Computed properties of PbCdSnS3 (P3m1)

The starting structure is that of CdS (Fm-3m), with 1/3 of the Cd replaced by Sn and 1/3 of the Cd replaced by Pb in one ordered arrangement.

Structure relaxed by PBEsol in the program Quantum ESPRESSO. Also run on that structure: the hybrid HSE06 (VASP). Relaxed separately: the machine-learned potential PET-OMat-S.

Computing times, on virtual CPUs of a shared Intel Xeon server
Method | k-points | One run
PBEsol (Quantum ESPRESSO) | 11×11×4 | 2.9 min on 8 CPUs
r2SCAN (VASP) | 11×11×4 | not given
B1WC (VASP) | 6×6×2 | not given
HSE06 (VASP) | 10×10×4 | not given
PET-OMat-S | n/a | under 1 s on 1 CPU
One run is the wall time to compute the 6-atom cell from scratch, at fixed geometry with those k-points, plus any analysis of its bands, orbitals and charges, which differs between methods. HSE06 (VASP) takes its exact exchange from every second k-point along each axis.

Spin-orbit coupling is left out of the properties listed below, though the crystal holds Pb. The formation energy's elemental references include the S8 molecule.

{"space_group": "P3m1 (No. 156)", "abc_angstrom": [4.027, 4.027, 9.779], "angles": [90, 90, 120], "sites": [["S", "1a", 0, 0, 0.4766], ["S", "1c", 0.6667, 0.3333, 0.8409], ["S", "1b", 0.3333, 0.6667, 0.1808], ["Cd", "1c", 0.6667, 0.3333, 0.3308], ["Sn", "1a", 0, 0, 0.0106], ["Pb", "1b", 0.3333, 0.6667, 0.6604]]}

Cd has 6 S at 2.73 to 2.75 Å; Sn has 6 S at 2.86 Å; Pb has 6 S at 2.92 to 2.94 Å.

At 0 K, PET-OMat-S finds no imaginary vibration in a supercell of 24 atoms.

Property | Method and value
Band gap (eV) | PBEsol gives 0.34, HSE06 gives 0.84
Formation energy (eV/atom) | PBEsol gives −0.512, PET-OMat-S gives −0.483
Volume per atom (Å³) | PBEsol gives 22.89, PET-OMat-S gives 24.23
Bulk modulus (GPa) | PET-OMat-S gives 57

In PBEsol the gap is nearly direct; the conduction edge is mainly Pb p, Cd s and Sn p.